MgCu3S2TeSe (Pm)

MgCu3S2TeSe was modelled from MgZn3S2Te2 (Pm; itself made from ZnS by substitution) by replacing 50% of the Te by Se in an ordered pattern, then replacing Zn by Cu.

We optimised the atoms and lattice with plane-wave r2SCAN in VASP, keeping the symmetry. For comparison we relaxed it with PBEsol (VASP) and the machine-learned potential PET-OMat-S.

Computing times, on virtual CPUs of a shared Intel Xeon server
Method | k-points | One run
r2SCAN (VASP) | 6×10×6 | 4 min on 16 CPUs
PBEsol (VASP) | 6×10×6 | 6.8 min on 2 CPUs
SCAN+rVV10 (VASP) | 6×10×6 | 12 min on 6 CPUs
PET-OMat-S | n/a | under 1 s on 1 CPU
One run is the wall time to compute the 8-atom cell from scratch, at fixed geometry with those k-points, plus any analysis of its bands, orbitals and charges, which differs between methods.

The formation energy's elemental references include the S8 molecule. The density of states is a broadened average over interpolated bands, and can be 20% or more from the value at the Fermi level itself.

data_MgCu3S2TeSe
_symmetry_space_group_name_H-M 'Pm'
_symmetry_Int_Tables_number 6
_cell_length_a 6.474
_cell_length_b 3.789
_cell_length_c 6.872
_cell_angle_alpha 90
_cell_angle_beta 91.16
_cell_angle_gamma 90
loop_
_atom_site_label
_atom_site_fract_x
_atom_site_fract_y
_atom_site_fract_z
Mg1 0.4577 0 0.3608
S1 0.3649 0 0.6971
S2 0.8652 0.5 0.8221
Cu1 0.0097 0.5 0.1178
Cu2 0.0167 0 0.7078
Cu3 0.5181 0.5 0.8139
Se1 0.3729 0.5 0.1366
Te1 0.8949 0 0.3438

At 0 K, PET-OMat-S finds no imaginary vibration in a supercell of 64 atoms.

Formation energy (eV/atom): r2SCAN gives −0.430, PBEsol gives −0.325, PET-OMat-S gives −0.342
Volume per atom (Å³): r2SCAN gives 21.07, PBEsol gives 20.58, PET-OMat-S gives 21.49
Bulk modulus (GPa): PET-OMat-S gives 61
Density of states at E_F (states/eV per atom): r2SCAN gives 0.72, PBEsol gives 0.70

It has no band gap in r2SCAN.